Pb2Mg4SSe5 (P3m1)

This crystal was derived from Pb2Cd4SSe5 (P3m1; itself made from CdSe by substitution) by replacing Cd by Mg.

HSE06: hybrid DFT (VASP), gave the structure
r2SCAN: meta-GGA DFT (VASP), relaxed for itself

Computing times, on virtual CPUs of a shared Intel Xeon server
Method | k-points | One run
HSE06 (VASP) | 4×4×1 | 4.3 min on 6 CPUs
r2SCAN (VASP) | 6×6×1 | 3.2 min on 2 CPUs
B3PW91 (VASP) | 4×4×1 | 1.7 min on 8 CPUs
One run is the wall time to compute the 12-atom cell from scratch, at fixed geometry with those k-points, plus any analysis of its bands, orbitals and charges, which differs between methods. Semilocal runs correct the energies, forces and stresses of HSE06 (VASP) for a coarse k-mesh, and a single run's time leaves them out.

A machine-learned potential finds that this structure, once disturbed, distorts and gains at least 35 meV per atom. Spin-orbit coupling is left out of the properties listed below, though the crystal holds Pb. The formation energy's elemental references include the S8 molecule. The HSE06 k-mesh is coarse, which can put its gap about 0.05 eV off.

data_Pb2Mg4SSe5
_symmetry_space_group_name_H-M 'P3m1'
_symmetry_Int_Tables_number 156
_cell_length_a 4.245
_cell_length_b 4.245
_cell_length_c 22.516
_cell_angle_alpha 90
_cell_angle_beta 90
_cell_angle_gamma 120
loop_
_atom_site_label
_atom_site_fract_x
_atom_site_fract_y
_atom_site_fract_z
S1 0.3333 0.6667 0.497
Se1 0.6667 0.3333 0.2929
Se2 0.3333 0.6667 0.0881
Se3 0.6667 0.3333 0.6411
Se4 0.6667 0.3333 0.9387
Se5 0.3333 0.6667 0.7896
Mg1 0.6667 0.3333 0.5253
Mg2 0.3333 0.6667 0.673
Mg3 0.6667 0.3333 0.8221
Mg4 0.3333 0.6667 0.9706
Pb1 0.6667 0.3333 0.1533
Pb2 0.3333 0.6667 0.3599

Property | Method and value
Band gap (eV) | HSE06 gives 1.64, r2SCAN gives 1.29
Formation energy (eV/atom) | HSE06 gives −1.070, r2SCAN gives −1.132
Volume per atom (Å³) | HSE06 gives 29.28, r2SCAN gives 29.16
Harmonic-mean electron mass (m_e) | HSE06 gives 0.771, r2SCAN gives 0.839

In HSE06 the gap is indirect. The hybrid B3PW91 in the program VASP disagrees on the band gap, giving 2.09 eV.

At 0 K, the machine-learned potential PET-OMat-S finds a vibration that is very soft or unstable.